AlInGa2Sb4 (P-4m2)

AlInGa2Sb4 was derived from InGaSb2 (P-4m2; itself made from InSb by substitution) by making a 1 + 1 superlattice of In and Al (001) planes.

How was it computed?
VASP relaxed the cell in PBE, with PBE PAW potentials (Al, Ga_d, In_d, Sb), a 450 eV cutoff, Gaussian smearing of 0.02 eV. That geometry also served for r2SCAN+D3(BJ) (VASP). A copy was also relaxed with the machine-learned potential PET-OMat-S.

Computing times, on virtual CPUs of a shared server
Method | k-points | One run
PBE (VASP) | 6×6×2 | not given
r2SCAN+D3(BJ) (VASP) | 6×6×2 | not given
B3LYP (PySCF) | 3×3×1 | 81 min on 1 CPU
PET-OMat-S | n/a | under 1 s on 1 CPU
One run is the wall time to compute the 8-atom cell from scratch, at fixed geometry with those k-points, plus any analysis of its bands, orbitals and charges, which differs between methods.

Where are the atoms?
{"space_group": "P-4m2 (No. 115)", "abc_angstrom": [4.474, 4.474, 12.66], "angles": [90, 90, 90], "sites": [["Ga", "2f", 0.5, 0.5, 0.2424], ["Al", "1a", 0, 0, 0], ["In", "1d", 0, 0, 0.5], ["Sb", "2g", 0, 0.5, 0.3624], ["Sb", "2g", 0.5, 0, 0.1211]]}

Al has 4 Sb at 2.71 Å; In has 4 Sb at 2.84 Å; Ga has 4 Sb at 2.70 to 2.71 Å.

What is known of its stability?
At 0 K, PET-OMat-S finds no imaginary vibration in a supercell of 32 atoms.

What does the calculation predict?
Method | Band gap (eV) | Formation energy (eV/atom) | Volume per atom (Å³) | Bulk modulus (GPa)
PBE | 0.00 | −0.138 | 31.67 | n/a
PET-OMat-S | n/a | −0.124 | 31.64 | 42
r2SCAN+D3(BJ) | 0.23 | n/a | n/a | n/a

It has no band gap in PBE.